Relaxed structures: SiO2

In SiO2, every Si atom was replaced by Ti, Ge or Sn. Each began in the structure of SiO2, and the atoms and the lattice relaxed within its symmetry.

TiO2 (P41212), relaxed in PBEsol (VASP):
{"group": "P4_12_12", "cell": {"a": 5.9, "c": 8.343}, "sites": [["O", "8b", 0.004, 0.25, 0.8731], ["Ti", "4a", 0.2479, 0.7521, 0.25]]}
